Crystal record: Ag5Sb (R32)

Ag5Sb was built from Hg5Sb (R32; itself made from Au5Sn by substitution) by replacing Hg by Ag.

Method
VASP relaxed the cell in PBEsol, with PBE PAW potentials (Ag, Sb), a 450 eV cutoff, Gaussian smearing of 0.1 eV.

Computing times, on virtual CPUs of a shared server
Method | k-points | One run
PBEsol (VASP) | 8×8×8 | 1.9 min on 1 CPU
One run is the wall time to compute the 6-atom cell from scratch, at fixed geometry with those k-points, plus any analysis of its bands, orbitals and charges, which differs between methods.

The density of states is a broadened average over interpolated bands, and can be 20% or more from the value at the Fermi level itself.

Properties
Formation energy (eV/atom): PBEsol gives 0.021
Volume per atom (Å³): PBEsol gives 17.90
Density of states at E_F (states/eV per atom): PBEsol gives 0.30

It has no band gap in PBEsol, and the states at the Fermi level are mainly Ag d and Ag p. The machine-learned potential MACE-MPA-0 has no result, as it relaxes the parent to another structure.

Stability
In PBEsol it is unstable against its elements.

Structure
The crystal is trigonal (R32). Its primitive cell in fractional coordinates:
a, b, c = 5.577, 5.577, 5.577 Å; α, β, γ = 54.65°, 54.65°, 54.65°
Sb 0 0 0
Ag 0.6672 0.6672 0.6672
Ag 0.5 0.1725 0.8275
Ag 0.8275 0.5 0.1725
Ag 0.1725 0.8275 0.5
Ag 0.3328 0.3328 0.3328